Relaxed structures: Ti3AlC

In Ti3AlC, one Ti atom in 24 was replaced by La or Hf. All runs used one cell of 40 atoms, in which the atoms and the lattice relaxed.

La substituting for Ti in Ti3AlC (Pm-3m), 1 in 24, relaxed in PBEsol (VASP):
{"group": "P4/mmm", "cell": {"a": 8.299, "c": 8.503}, "sites": [["Al", "4j", 0.2615, 0.2615, 0], ["Al", "4k", 0.2504, 0.2504, 0.5], ["C", "2g", 0, 0, 0.2742], ["C", "2h", 0.5, 0.5, 0.2499], ["C", "4i", 0, 0.5, 0.2491], ["La", "1a", 0, 0, 0], ["Ti", "1b", 0, 0, 0.5], ["Ti", "1c", 0.5, 0.5, 0], ["Ti", "1d", 0.5, 0.5, 0.5], ["Ti", "2e", 0, 0.5, 0.5], ["Ti", "2f", 0, 0.5, 0], ["Ti", "8s", 0, 0.2514, 0.2528], ["Ti", "8t", 0.2506, 0.5, 0.2553]]}

Hf substituting for Ti in Ti3AlC (Pm-3m), 1 in 24, relaxed in PBEsol (VASP):
{"group": "P4/mmm", "cell": {"a": 8.287, "c": 8.354}, "sites": [["Al", "4j", 0.252, 0.252, 0], ["Al", "4k", 0.2511, 0.2511, 0.5], ["C", "2g", 0, 0, 0.2581], ["C", "2h", 0.5, 0.5, 0.2501], ["C", "4i", 0, 0.5, 0.2497], ["Hf", "1a", 0, 0, 0], ["Ti", "1b", 0, 0, 0.5], ["Ti", "1c", 0.5, 0.5, 0], ["Ti", "1d", 0.5, 0.5, 0.5], ["Ti", "2e", 0, 0.5, 0.5], ["Ti", "2f", 0, 0.5, 0], ["Ti", "8s", 0, 0.2508, 0.2542], ["Ti", "8t", 0.2502, 0.5, 0.251]]}
